Relaxed structures: Ta3Nb2W

In Ta3Nb2W, every Nb atom was replaced by Ti or V. Each began in the structure of Ta3Nb2W, and the atoms and the lattice relaxed within its symmetry.

Ta3Nb2W (Cmmm), relaxed in MS1 (VASP):
{"group": "Cmmm", "cell": {"a": 4.623, "b": 13.839, "c": 3.241}, "sites": [["Nb", "4j", 0, 0.1665, 0.5], ["Ta", "2a", 0, 0, 0], ["Ta", "4i", 0, 0.3377, 0], ["W", "2c", 0, 0.5, 0.5]]}

Ta3Nb2W (Cmmm), relaxed in r2SCAN+SOC (our DFT code):
{"group": "Cmmm", "cell": {"a": 4.637, "b": 13.961, "c": 3.263}, "sites": [["Nb", "4j", 0, 0.1672, 0.5], ["Ta", "2a", 0, 0, 0], ["Ta", "4i", 0, 0.3379, 0], ["W", "2c", 0, 0.5, 0.5]]}

Ta3Ti2W (Cmmm), relaxed in PBEsol (our DFT code):
{"group": "Cmmm", "cell": {"a": 4.549, "b": 13.874, "c": 3.208}, "sites": [["Ta", "2a", 0, 0, 0], ["Ta", "4i", 0, 0.3411, 0], ["Ti", "4j", 0, 0.1731, 0.5], ["W", "2c", 0, 0.5, 0.5]]}

Ta3Ti2W (Cmmm), relaxed in r2SCAN+SOC (our DFT code):
{"group": "Cmmm", "cell": {"a": 4.601, "b": 13.969, "c": 3.23}, "sites": [["Ta", "2a", 0, 0, 0], ["Ta", "4i", 0, 0.3426, 0], ["Ti", "4j", 0, 0.1738, 0.5], ["W", "2c", 0, 0.5, 0.5]]}

Ta3Ti2W (Cmmm), relaxed in HSE06 (our DFT code):
{"group": "Cmmm", "cell": {"a": 4.604, "b": 14.026, "c": 3.226}, "sites": [["Ta", "2a", 0, 0, 0], ["Ta", "4i", 0, 0.3442, 0], ["Ti", "4j", 0, 0.1761, 0.5], ["W", "2c", 0, 0.5, 0.5]]}

Ta3V2W (Cmmm), relaxed in PBEsol (our DFT code):
{"group": "Cmmm", "cell": {"a": 4.473, "b": 13.407, "c": 3.161}, "sites": [["Ta", "2a", 0, 0, 0], ["Ta", "4i", 0, 0.3315, 0], ["V", "4j", 0, 0.1698, 0.5], ["W", "2c", 0, 0.5, 0.5]]}

Ta3V2W (Cmmm), relaxed in MS1 (VASP):
{"group": "Cmmm", "cell": {"a": 4.491, "b": 13.407, "c": 3.161}, "sites": [["Ta", "2a", 0, 0, 0], ["Ta", "4i", 0, 0.3316, 0], ["V", "4j", 0, 0.169, 0.5], ["W", "2c", 0, 0.5, 0.5]]}

Ta3V2W (Cmmm), relaxed in r2SCAN+SOC (our DFT code):
{"group": "Cmmm", "cell": {"a": 4.495, "b": 13.527, "c": 3.18}, "sites": [["Ta", "2a", 0, 0, 0], ["Ta", "4i", 0, 0.3318, 0], ["V", "4j", 0, 0.1702, 0.5], ["W", "2c", 0, 0.5, 0.5]]}

Ta3V2W (Cmmm), relaxed in HSE06 (our DFT code):
{"group": "Cmmm", "cell": {"a": 4.492, "b": 13.515, "c": 3.177}, "sites": [["Ta", "2a", 0, 0, 0], ["Ta", "4i", 0, 0.3315, 0], ["V", "4j", 0, 0.1719, 0.5], ["W", "2c", 0, 0.5, 0.5]]}

Ta3V2W (Cmmm), held on the lattice of Ta3Nb2W, relaxed in r2SCAN (our DFT code):
{"group": "Cmmm", "cell": {"a": 4.642, "b": 13.95, "c": 3.262}, "sites": [["Ta", "2a", 0, 0, 0], ["Ta", "4i", 0, 0.3334, 0], ["V", "4j", 0, 0.1712, 0.5], ["W", "2c", 0, 0.5, 0.5]]}

Ta3V2W (Cmmm), held on the lattice of Ta3Nb2W, relaxed in PBEsol (our DFT code):
{"group": "Cmmm", "cell": {"a": 4.613, "b": 13.82, "c": 3.24}, "sites": [["Ta", "2a", 0, 0, 0], ["Ta", "4i", 0, 0.3328, 0], ["V", "4j", 0, 0.1707, 0.5], ["W", "2c", 0, 0.5, 0.5]]}

Ta3V2W (Cmmm), held on the lattice of Ta3Nb2W, relaxed in r2SCAN+SOC (our DFT code):
{"group": "Cmmm", "cell": {"a": 4.638, "b": 13.96, "c": 3.263}, "sites": [["Ta", "2a", 0, 0, 0], ["Ta", "4i", 0, 0.3333, 0], ["V", "4j", 0, 0.1712, 0.5], ["W", "2c", 0, 0.5, 0.5]]}

Ta3V2W (Cmmm), held on the lattice of Ta3Nb2W, relaxed in HSE06 (our DFT code):
{"group": "Cmmm", "cell": {"a": 4.636, "b": 13.946, "c": 3.26}, "sites": [["Ta", "2a", 0, 0, 0], ["Ta", "4i", 0, 0.3326, 0], ["V", "4j", 0, 0.1739, 0.5], ["W", "2c", 0, 0.5, 0.5]]}
